Crystal record: BaSrHgGe (F-43m)

BaSrHgGe was derived from BaSrHgSn (F-43m) by replacing Sn by Ge.

Structure relaxed by r2SCAN in the program VASP. Also run on that structure: the hybrid sX-LDA (VASP). Relaxed separately: PBEsol (GPAW) and the machine-learned potential PET-OMAD-S.

Computing times, on virtual CPUs of a shared Intel Xeon server
Method | k-points | One run
r2SCAN (VASP) | 8×8×8 | not given
PBEsol (GPAW) | 8×8×8 | 74 s on 2 CPUs
r2SCAN+rVV10 (VASP) | 8×8×8 | not given
HSE06 (VASP) | 5×5×5 | not given
sX-LDA (VASP) | 5×5×5 | not given
PET-OMAD-S | n/a | under 1 s on 1 CPU
One run is the wall time to compute the 4-atom cell from scratch, at fixed geometry with those k-points, plus any analysis of its bands, orbitals and charges, which differs between methods.

Spin-orbit coupling is left out of the properties listed below, though the crystal holds Hg. sX-LDA is the LDA with full exact exchange under Thomas-Fermi (exponential) screening. This is VASP's form of it, with one range for all crystals, so its errors needn't be those of other published forms. sX-LDA typically makes a semiconductor's gap 0.5 eV too narrow. The density of states is a broadened average over interpolated bands, and can be 20% or more from the value at the Fermi level itself.

The crystal is cubic (F-43m). Its primitive cell in POSCAR format:
BaSrHgGe
1.0
0 4.0039 4.0039
4.0039 0 4.0039
4.0039 4.0039 0
Sr Ge Ba Hg
1 1 1 1
Direct
0.5 0.5 0.5
0.25 0.25 0.25
0 0 0
0.75 0.75 0.75

Property | Method and value
Band gap (eV) | r2SCAN gives 0.09, PBEsol gives 0.00, sX-LDA gives 0.00
Formation energy (eV/atom) | r2SCAN gives −0.639, PBEsol gives −0.569, PET-OMAD-S gives −0.555
Volume per atom (Å³) | r2SCAN gives 32.09, PBEsol gives 30.93, PET-OMAD-S gives 30.76
Bulk modulus (GPa) | r2SCAN gives 34, PBEsol gives 35, PET-OMAD-S gives 33
Density of states at E_F (states/eV per atom) | PBEsol gives 0.10
Shear modulus (GPa) | r2SCAN gives 22, PBEsol gives 22, PET-OMAD-S gives 20
Debye temperature from elasticity (K) | r2SCAN gives 194, PBEsol gives 189, PET-OMAD-S gives 184
Highest phonon at Γ (cm⁻¹) | PBEsol gives 106, PET-OMAD-S gives 103

At 0 K, PBEsol finds no imaginary vibration at the zone centre.